Relaxed structures: C6Cl4O6Ru2

In C6Cl4O6Ru2 at 2 GPa, every O atom was replaced by S, Se or Te. Each began in the structure of C6Cl4O6Ru2, and the atoms and the lattice relaxed at 2 GPa within its symmetry.

C6Cl4O6Ru2 (C2/m), at 2 GPa, relaxed in r2SCAN+rVV10 (our DFT code):
{"group": "C2/m", "cell": {"a": 9.852, "b": 6.929, "c": 8.802, "beta": 105.53}, "sites": [["C", "4i", 0.2471, 0.5, 0.7966], ["C", "8j", 0.0967, 0.1942, 0.3621], ["Cl", "4g", 0, 0.2398, 0], ["Cl", "4i", 0.1814, 0, 0.7801], ["O", "4i", 0.1301, 0.5, 0.7879], ["O", "8j", 0.116, 0.3125, 0.4544], ["Ru", "4i", 0.0614, 0, 0.2094]]}

C6Cl4O6Ru2 (C2/m), at 2 GPa, relaxed in rVV10 (our DFT code):
{"group": "C2/m", "cell": {"a": 9.839, "b": 6.956, "c": 8.963, "beta": 105.4}, "sites": [["C", "4i", 0.2446, 0.5, 0.7981], ["C", "8j", 0.0964, 0.1953, 0.3604], ["Cl", "4g", 0, 0.2416, 0], ["Cl", "4i", 0.1851, 0, 0.782], ["O", "4i", 0.1267, 0.5, 0.7904], ["O", "8j", 0.1152, 0.313, 0.4529], ["Ru", "4i", 0.0614, 0, 0.2086]]}

C6Cl4O6Ru2 (C2/m), at 2 GPa, relaxed in LDA (SIESTA):
{"group": "C2/m", "cell": {"a": 9.502, "b": 6.637, "c": 8.721, "beta": 105.13}, "sites": [["C", "4i", 0.241, 0.5, 0.7947], ["C", "8j", 0.0963, 0.1983, 0.3631], ["Cl", "4g", 0, 0.2473, 0], ["Cl", "4i", 0.1903, 0, 0.7906], ["O", "4i", 0.1165, 0.5, 0.7818], ["O", "8j", 0.1183, 0.3167, 0.464], ["Ru", "4i", 0.0602, 0, 0.207]]}

C6Cl4S6Ru2 (C2/m), at 2 GPa, relaxed in r2SCAN+rVV10 (our DFT code):
{"group": "C2/m", "cell": {"a": 12.45, "b": 8.029, "c": 8.441, "beta": 100.61}, "sites": [["C", "4i", 0.1993, 0, 0.9333], ["C", "8j", 0.0976, 0.1644, 0.6863], ["Cl", "4g", 0, 0.2123, 0], ["Cl", "4i", 0.1334, 0, 0.314], ["Ru", "4i", 0.0559, 0, 0.816], ["S", "4i", 0.1813, 0.5, 0.984], ["S", "8j", 0.1411, 0.2989, 0.5874]]}

C6Cl4S6Ru2 (C2/m), at 2 GPa, relaxed in rVV10 (our DFT code):
{"group": "C2/m", "cell": {"a": 12.467, "b": 7.999, "c": 8.504, "beta": 100.93}, "sites": [["C", "4i", 0.2024, 0, 0.9363], ["C", "8j", 0.0988, 0.1666, 0.685], ["Cl", "4g", 0, 0.2162, 0], ["Cl", "4i", 0.1345, 0, 0.3147], ["Ru", "4i", 0.0576, 0, 0.8159], ["S", "4i", 0.1779, 0.5, 0.9781], ["S", "8j", 0.141, 0.3001, 0.5822]]}

C6Cl4Se6Ru2 (C2/m), at 2 GPa, relaxed in r2SCAN+rVV10 (our DFT code):
{"group": "C2/m", "cell": {"a": 9.116, "b": 8.524, "c": 11.279, "beta": 97.48}, "sites": [["C", "4i", 0.2342, 0, 0.1536], ["C", "8j", 0.065, 0.1518, 0.2851], ["Cl", "4g", 0, 0.1904, 0], ["Cl", "4i", 0.2328, 0, 0.8304], ["Ru", "4i", 0.0309, 0, 0.17], ["Se", "4i", 0.0882, 0.5, 0.8608], ["Se", "8j", 0.1132, 0.2887, 0.3889]]}

C6Cl4Se6Ru2 (C2/m), at 2 GPa, relaxed in rVV10 (our DFT code):
{"group": "C2/m", "cell": {"a": 9.161, "b": 8.687, "c": 11.1, "beta": 97.63}, "sites": [["C", "4i", 0.2367, 0, 0.1559], ["C", "8j", 0.0669, 0.1535, 0.2914], ["Cl", "4g", 0, 0.1901, 0], ["Cl", "4i", 0.2329, 0, 0.8242], ["Ru", "4i", 0.033, 0, 0.1753], ["Se", "4i", 0.0858, 0.5, 0.8632], ["Se", "8j", 0.1153, 0.2968, 0.3918]]}

C6Cl4Se6Ru2 (C2/m), at 2 GPa, relaxed in LDA (SIESTA):
{"group": "C2/m", "cell": {"a": 8.902, "b": 8.508, "c": 10.518, "beta": 94.81}, "sites": [["C", "4i", 0.2333, 0, 0.1561], ["C", "8j", 0.0616, 0.1564, 0.2953], ["Cl", "4g", 0, 0.1907, 0], ["Cl", "4i", 0.2394, 0, 0.8307], ["Ru", "4i", 0.0255, 0, 0.1759], ["Se", "4i", 0.0803, 0.5, 0.8564], ["Se", "8j", 0.1248, 0.3052, 0.3925]]}

C6Cl4Te6Ru2 (C2/m), at 2 GPa, relaxed in r2SCAN+rVV10 (our DFT code):
{"group": "C2/m", "cell": {"a": 12.833, "b": 9.432, "c": 8.112, "beta": 102.69}, "sites": [["C", "4i", 0.1929, 0, 0.9104], ["C", "8j", 0.0852, 0.1476, 0.6782], ["Cl", "4g", 0, 0.1825, 0], ["Cl", "4i", 0.1411, 0, 0.3299], ["Ru", "4i", 0.0493, 0, 0.8034], ["Te", "4i", 0.1576, 0.5, 0.0268], ["Te", "8j", 0.1538, 0.3052, 0.606]]}

C6Cl4Te6Ru2 (C2/m), at 2 GPa, relaxed in rVV10 (our DFT code):
{"group": "C2/m", "cell": {"a": 12.951, "b": 9.447, "c": 8.159, "beta": 104.37}, "sites": [["C", "4i", 0.1953, 0, 0.9157], ["C", "8j", 0.0839, 0.149, 0.6781], ["Cl", "4g", 0, 0.1861, 0], ["Cl", "4i", 0.1435, 0, 0.3354], ["Ru", "4i", 0.0499, 0, 0.8042], ["Te", "4i", 0.1537, 0.5, 0.0211], ["Te", "8j", 0.155, 0.3053, 0.6053]]}
